Relaxed structures from a DFT study of Mo on Al's site in AlN (P63mc)

They can include metastable forms and reference structures, such as a clean host or a free molecule. Learned potentials proposed many of the starting structures, and made any amorphous part.

A periodic cell (Al31MoN32, charge -3), relaxed in DD-RSH-CAM:
64
Lattice="7.7677 2.6908 -4.9791 -1.5535 8.0724 -4.9791 7.7677 2.6908 4.9791" pbc="T T T"
N 4.618 9.819 -8.027
N 7.798 9.804 -8.021
Al 6.204 8.962 -7.453
Al 3.067 8.964 -7.44
N 7.744 6.396 -5.71
N 4.627 6.297 -5.565
N 6.194 8.969 -5.563
N 9.347 8.941 -5.55
N 3.078 8.972 -5.547
N 10.912 11.652 -5.55
Al 4.723 4.491 -4.981
Al 6.239 7.117 -4.981
Al 9.257 7.091 -4.965
Al 3.079 7.191 -4.965
Al -0.054 7.267 -4.964
Al 7.778 9.831 -4.987
Al 4.634 9.85 -4.977
Al 10.868 9.87 -4.969
Al 12.47 12.655 -4.964
Mo 7.764 4.486 -4.313
N 1.554 4.477 -3.103
N 4.591 4.487 -3.058
N 3.103 7.177 -3.063
N 6.178 7.233 -3.058
N 12.395 7.21 -3.105
N 4.667 9.869 -3.104
N 7.757 9.853 -3.106
N 10.853 9.878 -3.07
N 13.935 9.877 -3.105
N 10.943 4.489 -3.044
N 9.34 7.235 -3.049
Al 6.129 3.546 -2.469
Al 9.396 3.544 -2.474
Al 3.065 3.577 -2.483
Al 1.567 6.236 -2.461
Al 4.66 6.279 -2.49
Al 10.875 6.29 -2.474
Al 7.761 6.373 -2.469
Al 3.15 8.979 -2.462
Al 6.202 9.011 -2.483
Al 9.305 9.006 -2.461
Al 12.408 8.98 -2.482
N 7.759 4.49 -2.412
N 1.64 0.847 -0.74
N 13.868 6.24 -0.731
N 6.119 3.546 -0.561
N 9.409 3.537 -0.561
N 3.083 3.587 -0.59
N 4.653 6.282 -0.594
N 10.864 6.295 -0.584
N 7.755 6.381 -0.561
N 6.202 8.99 -0.591
N 9.304 8.992 -0.568
Al 7.762 4.487 -0.24
Al 3.002 1.794 0.014
Al 4.619 4.484 0
Al 10.911 4.493 -0.008
Al 6.194 7.212 0
Al 9.321 7.206 0.002
N 7.753 4.493 1.757
N 10.881 4.5 1.873
Al 6.218 3.616 2.434
Al 9.287 3.608 2.427
Al 7.745 6.26 2.434

A periodic cell (Al31MoN32, charge -1), relaxed in DD-RSH-CAM:
64
Lattice="7.7677 2.6908 -4.9791 -1.5535 8.0724 -4.9791 7.7677 2.6908 4.9791" pbc="T T T"
N 4.657 9.862 -8.043
N 7.776 9.854 -8.037
Al 3.109 8.971 -7.455
Al 6.213 8.972 -7.461
N 4.671 6.272 -5.556
N 7.764 6.532 -5.615
N 3.146 8.966 -5.562
N 6.205 9.003 -5.57
N 9.347 8.993 -5.564
N 10.866 11.626 -5.564
Mo 7.771 4.483 -5.439
Al 3.111 7.173 -4.977
Al 9.333 7.215 -4.951
Al 4.67 9.883 -4.981
Al 7.774 9.867 -4.989
Al 10.88 9.863 -4.961
Al 12.399 12.527 -4.951
Al 4.61 4.472 -4.949
Al 0.035 7.14 -4.949
Al 6.2 7.226 -4.949
N 1.562 4.488 -3.092
N 4.642 4.486 -3.057
N 7.766 4.486 -3.072
N 10.889 4.484 -3.058
N 3.108 7.175 -3.081
N 6.204 7.191 -3.057
N 9.323 7.181 -3.064
N 12.412 7.185 -3.096
N 4.662 9.857 -3.092
N 7.772 9.85 -3.098
N 10.877 9.865 -3.06
N 13.966 9.876 -3.096
Al -0.004 3.627 -2.481
Al 3.093 3.576 -2.48
Al 6.238 3.606 -2.516
Al 9.294 3.603 -2.512
Al 7.764 6.249 -2.516
Al 1.563 6.273 -2.479
Al 4.66 6.279 -2.486
Al 10.872 6.279 -2.482
Al 3.117 8.964 -2.479
Al 6.217 8.987 -2.48
Al 9.32 8.967 -2.477
Al 12.439 8.963 -2.481
N 1.78 0.766 -0.639
N 3.099 3.579 -0.578
N 6.205 3.596 -0.587
N 9.322 3.587 -0.587
N 13.76 6.155 -0.636
N 4.657 6.28 -0.59
N 7.756 6.282 -0.587
N 10.841 6.27 -0.591
N 9.343 8.937 -0.583
N 6.217 8.98 -0.578
Al 3.155 1.781 0.03
Al 4.656 4.488 -0.007
Al 7.765 4.486 0.011
Al 10.877 4.479 -0.01
Al 6.209 7.177 -0.007
Al 9.311 7.159 -0.002
N 7.768 4.485 1.941
N 10.891 4.489 1.881
Al 6.178 3.571 2.499
Al 9.359 3.566 2.494

A periodic cell (Al31MoN32, charge -3, net moment 2 μB), relaxed in DD-RSH-CAM:
64
Lattice="7.7677 2.6908 -4.9791 -1.5535 8.0724 -4.9791 7.7677 2.6908 4.9791" pbc="T T T"
N 7.769 9.843 -8.02
N 4.657 9.855 -8.036
Al 3.102 8.98 -7.432
Al 6.208 8.964 -7.441
N 7.719 6.664 -5.598
N 0.427 8.719 -5.641
N 6.187 9.033 -5.555
Mo 7.851 4.441 -5.503
N 4.62 6.301 -5.54
N 3.173 8.995 -5.542
N 9.366 8.989 -5.548
N 10.879 11.61 -5.548
Al 3.062 7.2 -4.97
Al 9.317 7.161 -4.956
Al 4.671 9.91 -4.96
Al 7.781 9.852 -4.984
Al 12.436 12.565 -4.956
Al 4.59 4.494 -4.944
Al -0.001 7.142 -4.947
Al 6.168 7.233 -4.944
Al 10.881 9.861 -4.94
N 1.55 4.484 -3.075
N 3.09 7.185 -3.067
N 9.328 7.183 -3.057
N 12.417 7.192 -3.082
N 7.774 9.843 -3.103
N 4.659 9.869 -3.074
N 13.961 9.867 -3.083
N 4.623 4.498 -3.047
N 7.766 4.485 -3.028
N 10.894 4.493 -3.041
N 6.183 7.201 -3.046
N 10.873 9.867 -3.036
Al 3.074 3.566 -2.461
Al 6.232 3.608 -2.532
Al 9.293 3.603 -2.52
Al 1.552 6.263 -2.457
Al 4.646 6.286 -2.476
Al 7.759 6.252 -2.532
Al 10.876 6.285 -2.462
Al 3.119 8.977 -2.458
Al 6.216 9.008 -2.462
Al 9.309 8.967 -2.453
Al 12.442 8.961 -2.454
Al -0.003 3.589 -2.412
N 3.144 3.608 -0.572
N 6.207 3.606 -0.596
N 9.34 3.576 -0.592
N 13.628 6.127 -0.617
N 4.654 6.282 -0.579
N 7.748 6.275 -0.596
N 10.807 6.268 -0.576
N 6.214 8.927 -0.572
N 9.332 8.896 -0.563
Al 3.13 1.81 0.031
Al 4.675 4.497 0.011
Al 7.775 4.479 -0.001
Al 10.893 4.478 -0.005
Al 9.29 7.142 0.019
Al 6.21 7.156 0.011
N 7.767 4.485 1.882
N 10.898 4.49 1.877
Al 9.347 3.573 2.542
Al 6.212 3.59 2.568

A periodic cell (Al31MoN32, net moment 1 μB), relaxed in DD-RSH-CAM:
64
Lattice="7.7677 2.6908 -4.9791 -1.5535 8.0724 -4.9791 7.7677 2.6908 4.9791" pbc="T T T"
N 4.658 9.869 -8.049
N 7.774 9.86 -8.045
Al 3.111 8.969 -7.462
Al 6.213 8.978 -7.466
N 4.679 6.268 -5.563
N 7.784 6.472 -5.619
N 3.136 8.963 -5.57
N 6.211 8.992 -5.573
N 9.341 8.99 -5.571
N 10.866 11.633 -5.571
Mo 7.707 4.52 -5.271
Al 0.033 7.147 -4.958
Al 3.113 7.172 -4.983
Al 6.198 7.221 -4.957
Al 9.356 7.223 -4.956
Al 4.667 9.87 -4.987
Al 7.774 9.866 -4.989
Al 10.879 9.864 -4.97
Al 12.405 12.503 -4.957
N 1.567 4.494 -3.095
N 4.652 4.482 -3.067
N 7.763 4.487 -3.06
N 10.883 4.483 -3.066
N 3.114 7.171 -3.088
N 6.212 7.184 -3.067
N 9.318 7.176 -3.069
N 12.409 7.182 -3.095
N 4.659 9.85 -3.095
N 7.771 9.852 -3.095
N 10.876 9.865 -3.07
N 13.966 9.88 -3.095
Al 3.102 3.58 -2.486
Al 6.225 3.602 -2.491
Al 9.307 3.596 -2.501
Al -0.002 3.651 -2.524
Al 1.567 6.283 -2.488
Al 4.663 6.277 -2.49
Al 7.761 6.262 -2.491
Al 10.866 6.276 -2.487
Al 3.11 8.956 -2.488
Al 6.218 8.977 -2.486
Al 9.323 8.966 -2.483
Al 12.432 8.967 -2.488
N 1.707 0.808 -0.627
N 3.103 3.578 -0.584
N 6.213 3.594 -0.57
N 9.319 3.589 -0.577
N 13.823 6.167 -0.64
N 4.659 6.279 -0.593
N 7.762 6.276 -0.57
N 10.853 6.269 -0.594
N 9.341 8.947 -0.591
N 6.221 8.977 -0.584
Al 3.148 1.779 0.021
Al 4.655 4.489 -0.01
Al 7.769 4.484 0.021
Al 10.878 4.479 -0.01
Al 6.207 7.178 -0.01
Al 9.321 7.168 -0.007
Al 12.38 7.167 0.022
N 10.889 4.489 1.884
N 7.765 4.486 2.003
Al 6.158 3.557 2.456
Al 9.371 3.559 2.482
